LiAgO (P-42m)

This crystal was modelled from InCuO (P-42m; itself made from Cu2O by substitution) by replacing Cu by Ag, then replacing In by Li.

How was it computed?
Structure relaxed by PBE in a DFT program. Relaxed separately: the machine-learned potential SevenNet-0.

Computing times, on virtual CPUs of a shared Intel Xeon (Granite Rapids) server
Method | k-points | One run
PBE | 6×6×4 | 66 s on 1 CPU
SevenNet-0 | n/a | under 1 s on 1 CPU
One run is the wall time to compute the 12-atom cell from scratch, at fixed geometry with those k-points, plus any analysis of its bands, orbitals and charges, which differs between methods.

Where are the atoms?
Tetragonal, P-42m (No. 111), with a = 4.480 Å, c = 8.972 Å
O 2h (1/2, 1/2, 0.304), 1a (0, 0, 0), 1c (0, 0, 1/2)
Ag 4n (0.262, 0.738, 0.143)
Li 4n (0.232, 0.232, 0.385)

What does the calculation predict?
Property | Method and value
Band gap (eV) | PBE gives 0.82
Formation energy (eV/atom) | PBE gives −0.882, SevenNet-0 gives −0.865
Volume per atom (Å³) | PBE gives 15.00, SevenNet-0 gives 15.38
Bulk modulus (GPa) | SevenNet-0 gives 49
Harmonic-mean electron mass (m_e) | PBE gives 0.631
Harmonic-mean hole mass (m_e) | PBE gives 0.91
Highest TO phonon at Γ (cm⁻¹) | PBE gives 705, SevenNet-0 gives 712

In PBE the gap is nearly direct; the valence edge is mainly Ag d and O p.

What is known of its stability?
At 0 K, PBE finds no imaginary vibration at the zone centre, though SevenNet-0 finds it unstable, with imaginary vibration in a supercell of 48 atoms (down to 73i cm⁻¹).